Relaxed structures: SrFeO3

In SrFeO3, one Sr atom in 7 was replaced by Mg or Rh. All runs used one cell of 35 atoms, in which the atoms and the lattice relaxed.

Mg substituting for Sr in SrFeO3 (Pm-3m), 1 in 7, spin-polarized, relaxed in r2SCAN (doubtful: the result may have an error that comes from the set-up or the analysis):
35
Lattice="-3.8438 3.7983 3.8433 -0.0106 -7.5927 3.8289 3.8087 0.0015 7.6501" pbc="T T T"
O -0.047 -1.88 1.972
Sr -0.004 -3.843 3.832
Sr -0.031 0.01 3.807
O -2.036 2.077 3.856
O -1.879 -3.81 5.704
Fe -1.914 -1.889 5.714
O -0.031 -1.896 5.744
O -1.995 -0.009 5.747
O 1.784 0.009 5.709
O -0.03 -5.695 5.792
Fe 1.905 -1.865 5.75
Fe -1.966 1.94 5.759
Mg -3.338 -3.814 7.183
O 1.934 -5.665 7.665
Sr 0.013 -3.802 7.663
O -2.012 -2.053 7.662
O 1.862 -1.903 7.665
Sr -0.014 -0.003 7.654
O -1.92 1.888 7.676
O -0.058 -5.679 9.538
O -0.021 -1.926 9.547
Fe 1.882 -5.726 9.581
O 1.941 -3.839 9.596
Fe -1.946 -1.916 9.585
Fe 1.892 -1.884 9.554
O -1.904 -0.002 9.551
O -1.958 -3.779 9.659
O 1.787 0.052 9.653
O -0.046 2.099 9.676
O 1.807 -5.722 11.502
Sr -0.036 -3.791 11.465
O 1.829 -1.882 11.499
Sr -0.058 0.059 11.491
Fe 1.913 -5.725 13.353
O -0.055 -2.108 13.534

Mg substituting for Sr in SrFeO3 (Pm-3m), 1 in 7, spin-polarized, relaxed in PBEsol (doubtful: the result may have an error that comes from the set-up or the analysis):
35
Lattice="-3.793 3.7533 3.7929 -0.0097 -7.5054 3.7818 3.7636 0.0008 7.5555" pbc="T T T"
O -0.032 -1.855 1.933
Sr -0.006 -3.795 3.786
Sr -0.029 0.009 3.762
O -1.996 2.028 3.801
O -1.857 -3.759 5.641
Fe -1.894 -1.869 5.646
O 1.787 -0.001 5.639
O -0.024 -5.635 5.712
O -0.028 -1.87 5.676
Fe 1.876 -1.847 5.683
O -1.964 -0.012 5.675
Fe -1.942 1.911 5.691
Mg -3.324 -3.774 7.135
O 1.907 -5.602 7.562
Sr 0.008 -3.757 7.568
O -1.986 -2.015 7.568
O 1.851 -1.87 7.568
Sr -0.014 -0.002 7.561
O -1.897 1.866 7.571
O -0.048 -5.622 9.424
O -0.028 -1.899 9.428
Fe 1.871 -1.861 9.437
O -1.882 0.01 9.431
Fe 1.902 1.84 9.409
Fe 1.856 -5.655 9.464
O 1.911 -3.776 9.472
O -1.933 -3.743 9.514
Fe -1.918 -1.894 9.468
O 1.779 0.029 9.523
O -0.034 2.052 9.547
Sr -0.033 -3.748 11.327
Sr -0.052 0.053 11.348
O 1.804 -5.66 11.357
O 1.817 -1.865 11.352
O -0.046 -2.063 13.35

Rh substituting for Sr in SrFeO3 (Pm-3m), 1 in 7, spin-polarized, relaxed in r2SCAN (doubtful: the result may have an error that comes from the set-up or the analysis):
35
Lattice="-3.8129 3.8536 3.8459 0.0036 -7.7583 3.9007 3.8173 -0.0363 7.7324" pbc="T T T"
O -0.023 -2.066 2.03
Fe -1.905 1.873 2.001
Sr -0.026 -0.023 3.812
Sr 0.019 -3.845 3.918
O -1.906 -1.96 3.907
O -1.933 1.828 3.942
Fe 1.989 -2.021 5.832
Fe -1.838 -1.877 5.759
Fe -1.978 1.928 5.807
O -2.205 -3.908 5.941
O -0.019 -1.981 5.898
O -1.864 -0.035 5.894
O 0.008 1.853 5.885
O -0.083 -5.709 6.021
O 2.189 -0.043 5.953
O 1.922 -2.084 7.731
Sr 0.126 -0.055 7.737
O 1.887 -5.846 7.794
Sr -0.109 -3.887 7.795
O -2.224 -2.123 7.753
O -1.948 1.952 7.793
O 0.08 1.698 9.546
O -0.036 -1.965 9.611
Fe 1.918 -1.967 9.64
O -1.926 -0.093 9.609
Fe 1.821 -5.77 9.653
O 1.827 -3.913 9.738
Fe -1.971 -1.996 9.695
O 1.954 -0.112 9.722
O -1.918 -3.924 9.761
O 2.199 -5.976 11.645
Sr -0.04 -3.907 11.591
Sr -0.012 -0.011 11.563
O -0.005 -1.894 13.468
Rh -0.009 -3.255 14.799

Rh substituting for Sr in SrFeO3 (Pm-3m), 1 in 7, spin-polarized, relaxed in PBEsol (doubtful: the result may have an error that comes from the set-up or the analysis):
35
Lattice="-3.7485 3.7967 3.7915 0.0014 -7.6428 3.8425 3.7635 -0.0296 7.6273" pbc="T T T"
O -0.022 -2.022 1.981
Fe -1.871 1.817 1.993
O -1.873 -1.929 3.848
Sr -0.016 -0.026 3.76
Sr 0.02 -3.791 3.869
O -1.904 1.823 3.86
Fe -1.808 -1.854 5.676
Fe -1.934 1.896 5.733
O -0.003 -1.95 5.816
Fe 1.951 -1.998 5.761
O -1.838 -0.037 5.797
O 0.009 1.82 5.8
O -0.042 -5.626 5.917
O -2.155 -3.853 5.851
O 2.147 -0.036 5.877
O -2.167 -2.088 7.637
O 1.896 -2.035 7.626
Sr 0.124 -0.05 7.636
O 1.865 -5.755 7.683
Sr -0.114 -3.827 7.684
O -1.916 1.929 7.673
O 0.062 1.703 9.416
Fe 1.798 -5.686 9.515
O -0.044 -1.933 9.483
Fe 1.894 -1.942 9.514
O -1.884 -0.076 9.475
O -1.893 -3.857 9.609
O 1.801 -3.865 9.593
Fe -1.935 -1.966 9.576
O 1.937 -0.07 9.582
Sr -0.031 -3.862 11.436
Sr -0.007 0.003 11.4
O 2.163 -5.881 11.495
O -0.007 -1.86 13.279
Rh 0.004 -3.208 14.604
